Relaxed structures: Sc8Zr2ZnHg

A uniaxial stress strained Sc8Zr2ZnHg along [110]. Positive strain is tensile. Indices refer to the conventional cell of the ordered crystal (I4/mmm). On the tetragonal axes of the simpler crystal in which Hg and Zn aren't told apart, [110] is of the type <100>. The atoms and the rest of the lattice relaxed, so that the only stress is the imposed one.

Sc8Zr2ZnHg (I4/mmm), relaxed in HSE12s (our DFT code):
{"group": "I4/mmm", "cell": {"a": 4.646, "c": 26.226}, "sites": [["Hg", "2b", 0, 0, 0.5], ["Sc", "4e", 0, 0, 0.1654], ["Sc", "4e", 0, 0, 0.3341], ["Sc", "8g", 0, 0.5, 0.0703], ["Zn", "2a", 0, 0, 0], ["Zr", "4d", 0, 0.5, 0.25]]}

Sc8Zr2ZnHg (I4/mmm), relaxed in LDA (SIESTA):
{"group": "I4/mmm", "cell": {"a": 4.417, "c": 25.88}, "sites": [["Hg", "2b", 0, 0, 0.5], ["Sc", "4e", 0, 0, 0.1645], ["Sc", "4e", 0, 0, 0.335], ["Sc", "8g", 0, 0.5, 0.0733], ["Zn", "2a", 0, 0, 0], ["Zr", "4d", 0, 0.5, 0.25]]}

Sc8Zr2ZnHg (I4/mmm), -2% uniaxial strain along [110], relaxed in r2SCAN (our DFT code):
{"group": "Fmmm", "cell": {"a": 6.363, "b": 6.463, "c": 26.679}, "sites": [["Hg", "4a", 0, 0, 0], ["Sc", "8i", 0, 0, 0.1653], ["Sc", "8i", 0, 0, 0.3354], ["Sc", "16j", 0.25, 0.25, 0.0717], ["Zn", "4b", 0, 0, 0.5], ["Zr", "8f", 0.25, 0.25, 0.25]]}

Sc8Zr2ZnHg (I4/mmm), -2% uniaxial strain along [110], relaxed in PBEsol (our DFT code):
{"group": "Fmmm", "cell": {"a": 6.238, "b": 6.353, "c": 26.392}, "sites": [["Hg", "4a", 0, 0, 0], ["Sc", "8i", 0, 0, 0.1658], ["Sc", "8i", 0, 0, 0.3349], ["Sc", "16j", 0.25, 0.25, 0.0735], ["Zn", "4b", 0, 0, 0.5], ["Zr", "8f", 0.25, 0.25, 0.25]]}

Sc8Zr2ZnHg (I4/mmm), -2% uniaxial strain along [110], relaxed in HSE12s (our DFT code):
{"group": "Fmmm", "cell": {"a": 6.438, "b": 6.524, "c": 26.694}, "sites": [["Hg", "4a", 0, 0, 0], ["Sc", "8i", 0, 0, 0.1656], ["Sc", "8i", 0, 0, 0.3349], ["Sc", "16j", 0.25, 0.25, 0.0708], ["Zn", "4b", 0, 0, 0.5], ["Zr", "8f", 0.25, 0.25, 0.25]]}

Sc8Zr2ZnHg (I4/mmm), -2% uniaxial strain along [110], relaxed in HSE06 (our DFT code):
{"group": "Fmmm", "cell": {"a": 6.429, "b": 6.509, "c": 26.582}, "sites": [["Hg", "4a", 0, 0, 0], ["Sc", "8i", 0, 0, 0.1659], ["Sc", "8i", 0, 0, 0.3346], ["Sc", "16j", 0.25, 0.25, 0.0708], ["Zn", "4b", 0, 0, 0.5], ["Zr", "8f", 0.25, 0.25, 0.25]]}

Sc8Zr2ZnHg (I4/mmm), -1% uniaxial strain along [110], relaxed in r2SCAN (our DFT code):
{"group": "Fmmm", "cell": {"a": 6.428, "b": 6.476, "c": 26.476}, "sites": [["Hg", "4a", 0, 0, 0], ["Sc", "8i", 0, 0, 0.1654], ["Sc", "8i", 0, 0, 0.3353], ["Sc", "16j", 0.25, 0.25, 0.0714], ["Zn", "4b", 0, 0, 0.5], ["Zr", "8f", 0.25, 0.25, 0.25]]}

Sc8Zr2ZnHg (I4/mmm), -1% uniaxial strain along [110], relaxed in PBEsol (our DFT code):
{"group": "Fmmm", "cell": {"a": 6.302, "b": 6.358, "c": 26.227}, "sites": [["Hg", "4a", 0, 0, 0], ["Sc", "8i", 0, 0, 0.1659], ["Sc", "8i", 0, 0, 0.3348], ["Sc", "16j", 0.25, 0.25, 0.0734], ["Zn", "4b", 0, 0, 0.5], ["Zr", "8f", 0.25, 0.25, 0.25]]}

Sc8Zr2ZnHg (I4/mmm), -1% uniaxial strain along [110], relaxed in HSE12s (our DFT code):
{"group": "Fmmm", "cell": {"a": 6.504, "b": 6.548, "c": 26.453}, "sites": [["Hg", "4a", 0, 0, 0], ["Sc", "8i", 0, 0, 0.1658], ["Sc", "8i", 0, 0, 0.3347], ["Sc", "16j", 0.25, 0.25, 0.0705], ["Zn", "4b", 0, 0, 0.5], ["Zr", "8f", 0.25, 0.25, 0.25]]}

Sc8Zr2ZnHg (I4/mmm), -1% uniaxial strain along [110], relaxed in HSE06 (our DFT code):
{"group": "Fmmm", "cell": {"a": 6.494, "b": 6.537, "c": 26.321}, "sites": [["Hg", "4a", 0, 0, 0], ["Sc", "8i", 0, 0, 0.1661], ["Sc", "8i", 0, 0, 0.3344], ["Sc", "16j", 0.25, 0.25, 0.0705], ["Zn", "4b", 0, 0, 0.5], ["Zr", "8f", 0.25, 0.25, 0.25]]}

Sc8Zr2ZnHg (I4/mmm), +1% uniaxial strain along [110], relaxed in r2SCAN (our DFT code):
{"group": "Fmmm", "cell": {"a": 6.51, "b": 6.558, "c": 26.041}, "sites": [["Hg", "4b", 0, 0, 0.5], ["Sc", "8i", 0, 0, 0.1649], ["Sc", "8i", 0, 0, 0.3345], ["Sc", "16j", 0.25, 0.25, 0.071], ["Zn", "4a", 0, 0, 0], ["Zr", "8f", 0.25, 0.25, 0.25]]}

Sc8Zr2ZnHg (I4/mmm), +1% uniaxial strain along [110], relaxed in PBEsol (our DFT code):
{"group": "Fmmm", "cell": {"a": 6.375, "b": 6.429, "c": 25.868}, "sites": [["Hg", "4b", 0, 0, 0.5], ["Sc", "8i", 0, 0, 0.1653], ["Sc", "8i", 0, 0, 0.3341], ["Sc", "16j", 0.25, 0.25, 0.073], ["Zn", "4a", 0, 0, 0], ["Zr", "8f", 0.25, 0.25, 0.25]]}

Sc8Zr2ZnHg (I4/mmm), +1% uniaxial strain along [110], relaxed in HSE12s (our DFT code):
{"group": "Fmmm", "cell": {"a": 6.587, "b": 6.635, "c": 26.034}, "sites": [["Hg", "4b", 0, 0, 0.5], ["Sc", "8i", 0, 0, 0.1656], ["Sc", "8i", 0, 0, 0.3339], ["Sc", "16j", 0.25, 0.25, 0.0702], ["Zn", "4a", 0, 0, 0], ["Zr", "8f", 0.25, 0.25, 0.25]]}

Sc8Zr2ZnHg (I4/mmm), +1% uniaxial strain along [110], relaxed in HSE06 (our DFT code):
{"group": "Fmmm", "cell": {"a": 6.576, "b": 6.625, "c": 25.893}, "sites": [["Hg", "4b", 0, 0, 0.5], ["Sc", "8i", 0, 0, 0.1659], ["Sc", "8i", 0, 0, 0.3336], ["Sc", "16j", 0.25, 0.25, 0.0701], ["Zn", "4a", 0, 0, 0], ["Zr", "8f", 0.25, 0.25, 0.25]]}

Sc8Zr2ZnHg (I4/mmm), +2% uniaxial strain along [110], relaxed in r2SCAN (our DFT code):
{"group": "Fmmm", "cell": {"a": 6.524, "b": 6.623, "c": 25.837}, "sites": [["Hg", "4b", 0, 0, 0.5], ["Sc", "8i", 0, 0, 0.1649], ["Sc", "8i", 0, 0, 0.3344], ["Sc", "16j", 0.25, 0.25, 0.0708], ["Zn", "4a", 0, 0, 0], ["Zr", "8f", 0.25, 0.25, 0.25]]}

Sc8Zr2ZnHg (I4/mmm), +2% uniaxial strain along [110], relaxed in PBEsol (our DFT code):
{"group": "Fmmm", "cell": {"a": 6.387, "b": 6.493, "c": 25.67}, "sites": [["Hg", "4b", 0, 0, 0.5], ["Sc", "8i", 0, 0, 0.1652], ["Sc", "8i", 0, 0, 0.3341], ["Sc", "16j", 0.25, 0.25, 0.0727], ["Zn", "4a", 0, 0, 0], ["Zr", "8f", 0.25, 0.25, 0.25]]}

Sc8Zr2ZnHg (I4/mmm), +2% uniaxial strain along [110], relaxed in HSE12s (our DFT code):
{"group": "Fmmm", "cell": {"a": 6.605, "b": 6.701, "c": 25.838}, "sites": [["Hg", "4b", 0, 0, 0.5], ["Sc", "8i", 0, 0, 0.1658], ["Sc", "8i", 0, 0, 0.3337], ["Sc", "16j", 0.25, 0.25, 0.0701], ["Zn", "4a", 0, 0, 0], ["Zr", "8f", 0.25, 0.25, 0.25]]}

Sc8Zr2ZnHg (I4/mmm), +2% uniaxial strain along [110], relaxed in HSE06 (our DFT code):
{"group": "Fmmm", "cell": {"a": 6.592, "b": 6.691, "c": 25.701}, "sites": [["Hg", "4b", 0, 0, 0.5], ["Sc", "8i", 0, 0, 0.1661], ["Sc", "8i", 0, 0, 0.3334], ["Sc", "16j", 0.25, 0.25, 0.07], ["Zn", "4a", 0, 0, 0], ["Zr", "8f", 0.25, 0.25, 0.25]]}

Sc8Zr2ZnHg (I4/mmm), +2% uniaxial strain along [110], relaxed in LDA (SIESTA):
{"group": "Fmmm", "cell": {"a": 6.265, "b": 6.371, "c": 25.491}, "sites": [["Hg", "4b", 0, 0, 0.5], ["Sc", "8i", 0, 0, 0.1646], ["Sc", "8i", 0, 0, 0.335], ["Sc", "16j", 0.25, 0.25, 0.0731], ["Zn", "4a", 0, 0, 0], ["Zr", "8f", 0.25, 0.25, 0.25]]}

Sc8Zr2ZnHg (I4/mmm), +2% uniaxial strain along [110], other dimensions held, relaxed in r2SCAN (our DFT code):
{"group": "Fmmm", "cell": {"a": 6.493, "b": 6.623, "c": 26.258}, "sites": [["Hg", "4b", 0, 0, 0.5], ["Sc", "8i", 0, 0, 0.1649], ["Sc", "8i", 0, 0, 0.3344], ["Sc", "16j", 0.25, 0.25, 0.0707], ["Zn", "4a", 0, 0, 0], ["Zr", "8f", 0.25, 0.25, 0.25]]}

Sc8Zr2ZnHg (I4/mmm), +2% uniaxial strain along [110], other dimensions held, relaxed in PBEsol (our DFT code):
{"group": "Fmmm", "cell": {"a": 6.365, "b": 6.493, "c": 26.057}, "sites": [["Hg", "4b", 0, 0, 0.5], ["Sc", "8i", 0, 0, 0.1653], ["Sc", "8i", 0, 0, 0.334], ["Sc", "16j", 0.25, 0.25, 0.0727], ["Zn", "4a", 0, 0, 0], ["Zr", "8f", 0.25, 0.25, 0.25]]}

Sc8Zr2ZnHg (I4/mmm), +2% uniaxial strain along [110], other dimensions held, relaxed in HSE12s (our DFT code):
{"group": "Fmmm", "cell": {"a": 6.57, "b": 6.701, "c": 26.241}, "sites": [["Hg", "4b", 0, 0, 0.5], ["Sc", "8i", 0, 0, 0.1656], ["Sc", "8i", 0, 0, 0.3339], ["Sc", "16j", 0.25, 0.25, 0.07], ["Zn", "4a", 0, 0, 0], ["Zr", "8f", 0.25, 0.25, 0.25]]}

Sc8Zr2ZnHg (I4/mmm), +2% uniaxial strain along [110], other dimensions held, relaxed in HSE06 (our DFT code):
{"group": "Fmmm", "cell": {"a": 6.56, "b": 6.691, "c": 26.09}, "sites": [["Hg", "4b", 0, 0, 0.5], ["Sc", "8i", 0, 0, 0.166], ["Sc", "8i", 0, 0, 0.3335], ["Sc", "16j", 0.25, 0.25, 0.0698], ["Zn", "4a", 0, 0, 0], ["Zr", "8f", 0.25, 0.25, 0.25]]}
